Relaxed structures: Ag5Cu2

Films of Ag5Cu2 with (100) faces were cut to different thicknesses. Each has the bulk's composition, and bare surfaces. Indices refer to the conventional cell of the ordered crystal (C2/m). On the tetragonal axes of the simpler crystal in which Cu and Ag aren't told apart, (100) is of the type {201}. The in-plane lattice was held at the bulk's, and all atoms relaxed.

Ag5Cu2 (C2/m), relaxed in r2SCAN:
{"group": "C2/m", "cell": {"a": 9.577, "b": 2.875, "c": 7.955, "beta": 91.45}, "sites": [["Ag", "2a", 0, 0, 0], ["Ag", "4i", 0.0526, 0.5, 0.3165], ["Ag", "4i", 0.2242, 0.5, 0.8443], ["Cu", "4i", 0.1638, 0, 0.569]]}

Ag5Cu2 (C2/m), relaxed in PBEsol:
{"group": "C2/m", "cell": {"a": 9.453, "b": 2.847, "c": 7.891, "beta": 91.66}, "sites": [["Ag", "2a", 0, 0, 0], ["Ag", "4i", 0.0537, 0.5, 0.3148], ["Ag", "4i", 0.2238, 0.5, 0.845], ["Cu", "4i", 0.1624, 0, 0.5693]]}

The (100) surface of Ag5Cu2 (C2/m), 4.7 Å film, relaxed in r2SCAN:
7
Lattice="2.8744 0 0 0 7.9547 0 0 0 17.2388" pbc="T T F"
Ag 0 1.276 6.676
Cu 1.437 3.291 7.526
Ag 0 5.524 7.711
Ag 1.437 7.822 8.619
Ag 0 2.166 9.528
Cu 1.437 4.399 9.712
Ag 0 6.414 10.563

The (100) surface of Ag5Cu2 (C2/m), 4.7 Å film, relaxed in PBEsol:
7
Lattice="2.8471 0 0 0 7.8905 0 0 0 17.2388" pbc="T T F"
Ag 0 1.26 6.697
Cu 1.424 3.274 7.521
Ag 0 5.486 7.745
Ag 1.424 7.759 8.619
Ag 0 2.142 9.494
Cu 1.424 4.354 9.718
Ag 0 6.368 10.542

The (100) surface of Ag5Cu2 (C2/m), 9.5 Å film, relaxed in r2SCAN:
14
Lattice="2.8744 0 0 0 7.9547 0 0 0 21.9724" pbc="T T F"
Ag 0 1.361 6.556
Cu 1.437 3.38 7.424
Ag 0 5.447 8.007
Ag 1.437 7.832 8.467
Ag 0 2.246 9.318
Cu 1.437 4.345 10.082
Ag 0 6.589 10.61
Ag 1.437 0.968 11.362
Cu 0 3.212 11.891
Ag 1.437 5.311 12.655
Ag 0 7.68 13.506
Ag 1.437 2.11 13.965
Cu 0 4.177 14.549
Ag 1.437 6.196 15.417

The (100) surface of Ag5Cu2 (C2/m), 9.5 Å film, relaxed in PBEsol:
14
Lattice="2.8471 0 0 0 7.8905 0 0 0 21.9724" pbc="T T F"
Ag 0 1.35 6.618
Cu 1.424 3.373 7.452
Ag 0 5.429 8.042
Ag 1.424 7.785 8.519
Ag 0 2.24 9.329
Cu 1.424 4.324 10.087
Ag 0 6.537 10.627
Ag 1.424 0.959 11.345
Cu 0 3.173 11.886
Ag 1.424 5.256 12.643
Ag 0 7.602 13.453
Ag 1.424 2.068 13.931
Cu 0 4.123 14.521
Ag 1.424 6.146 15.354

The (100) surface of Ag5Cu2 (C2/m), 14.2 Å film, relaxed in r2SCAN:
21
Lattice="2.8744 0 0 0 7.9547 0 0 0 26.7059" pbc="T T F"
Ag 0 1.267 6.546
Cu 1.437 3.367 7.226
Ag 0 5.396 8.005
Ag 1.437 7.782 8.527
Ag 0 2.299 9.175
Cu 1.437 4.36 10.063
Ag 0 6.514 10.705
Ag 1.437 1.002 11.25
Cu 0 3.217 11.753
Ag 1.437 5.17 12.846
Ag 0 7.69 13.353
Ag 1.437 2.255 13.86
Cu 0 4.208 14.953
Ag 1.437 6.423 15.456
Ag 0 0.911 16.001
Cu 1.437 3.065 16.643
Ag 0 5.126 17.531
Ag 1.437 7.598 18.179
Ag 0 2.029 18.701
Cu 1.437 4.058 19.48
Ag 0 6.158 20.16

The (100) surface of Ag5Cu2 (C2/m), 14.2 Å film, relaxed in PBEsol:
21
Lattice="2.8471 0 0 0 7.8905 0 0 0 26.7059" pbc="T T F"
Ag 0 1.269 6.626
Cu 1.424 3.361 7.307
Ag 0 5.387 8.056
Ag 1.424 7.739 8.588
Ag 0 2.28 9.23
Cu 1.424 4.335 10.083
Ag 0 6.471 10.733
Ag 1.424 0.992 11.275
Cu 0 3.191 11.783
Ag 1.424 5.141 12.843
Ag 0 7.628 13.353
Ag 1.424 2.224 13.863
Cu 0 4.174 14.923
Ag 1.424 6.373 15.43
Ag 0 0.894 15.973
Cu 1.424 3.03 16.623
Ag 0 5.085 17.476
Ag 1.424 7.516 18.118
Ag 0 1.978 18.65
Cu 1.424 4.005 19.399
Ag 0 6.096 20.08
